Orthorhombic K2CoMnF7 from first principles

The starting structure is that of Na2NiCrF7 (Imma), with Ni replaced by Mn, Na replaced by K, and Cr replaced by Co.

VASP relaxed the atoms and the lattice in PBE+U, with PBE PAW potentials (F, K_sv, Mn_pv, Co), a 520 eV cutoff, Gaussian smearing of 0.05 eV, U = 3.9 eV on Mn d, U = 3.32 eV on Co d and 4×4×4 k-points along the computed cell's own vectors. r2SCAN was run once at that geometry, with no U, from the same starting spins. The spins are collinear and spin–orbit coupling is left out, so no moment has an orbital part. An atom's moment is the part within a sphere round it, so the atoms' moments needn't add up to the cell's. In a test, such moments on V to Ni lay typically 0.2 to 0.4 μB from measured ordered moments. In a test, a search of spin orders like the one below ended with antiparallel spins for three in four known antiferromagnets, and with parallel ones for seven in eight ferromagnets.

Computing times, on virtual CPUs of a shared Intel Xeon server
Method | k-points | Work | Runs | Total CPU time
PBE+U (VASP) | 4×4×4 | 1 cell of 22 atoms, relaxed | 20 | 32 h
r2SCAN (VASP) | 4×4×4 | 1 cell of 22 atoms, fixed geometry | 1 | 21 h
A total includes any relaxation, mostly from another method's geometry, and further runs for band edges, spin states, other properties or references, whose cells and meshes can differ.

The PBE+U formation energy is against the pure elements, each relaxed by the same method but with no U on Mn or Co. It includes the fitted corrections of Wang et al. (2021) that the Materials Project uses: −0.462 eV for each F, −1.668 eV for each Mn and −1.638 eV for each Co. In a test on known compounds, such values lay typically 0.05 eV per atom from measured enthalpies, and over 0.18 in one case of ten. It doesn't show whether the crystal is stable against other compounds.

The crystal is orthorhombic (Imma). Its 22-atom cell in extended XYZ format, in Å:
22
Lattice="-3.876 5.423 4.022 3.876 -5.423 4.022 3.876 5.423 -4.022" pbc="T T T"
F 0 0.94 5.672
F 3.876 2.711 2.869
F 1.437 -1.239 4.604
F 2.439 6.662 -0.582
F 2.439 1.239 0.582
F 1.437 4.184 3.44
F 3.876 -0.94 1.65
F 3.876 4.483 -1.65
F 0 2.711 1.153
F 5.313 1.239 0.582
F -1.437 4.184 3.44
F 2.439 4.184 0.582
F 0 6.363 2.372
F 1.437 1.239 3.44
K 0 5.423 0
K 0 0 0
K 1.938 2.711 -2.011
K 1.938 -2.711 2.011
Mn 1.938 2.711 2.011
Mn -1.938 2.711 2.011
Co 3.876 0 0
Co 0 0 4.022

Spin moments in μB, in the same order of atoms:
PBE+U: −0.11 0.02 −0.07 −0.07 −0.07 −0.07 −0.11 −0.11 0.02 −0.07 −0.07 −0.07 −0.11 −0.07 0.00 0.00 0.00 0.00 4.57 4.57 −3.20 −3.20
r2SCAN: −0.11 0.03 −0.05 −0.05 −0.05 −0.05 −0.11 −0.11 0.03 −0.05 −0.05 −0.05 −0.11 −0.05 0.00 0.00 0.00 0.00 4.40 4.40 −3.12 −3.12

Property | Method and value
Net spin moment of the 22-atom cell | PBE+U gives 2.00 μB, r2SCAN gives 2.00 μB
Formation energy | PBE+U gives −2.804 eV/atom
Volume | PBE+U gives 15.37 Å³ per atom

In PBE+U the state given has antiparallel spins that don't cancel, and a gap at the computed k-points. Its spins started with sizes of 5 μB on Mn and 4 μB on Co. The crystal was first relaxed from a start with parallel spins, and two other patterns of signs were then tried at that geometry. The lower lay 73 meV per atom of Co or Mn below the first state, so it was relaxed in its turn and is the one given. The first had parallel spins, with a net moment of 16.50 μB for this cell. An order that wasn't tried may lie lower. The same was done from low starting moments on Co, which ended 50 meV per atom higher, with up to 0.1 μB on Co. The relaxation kept the symmetry of the atoms and their starting spins. Any distortions of under 0.02 Å were then averaged out.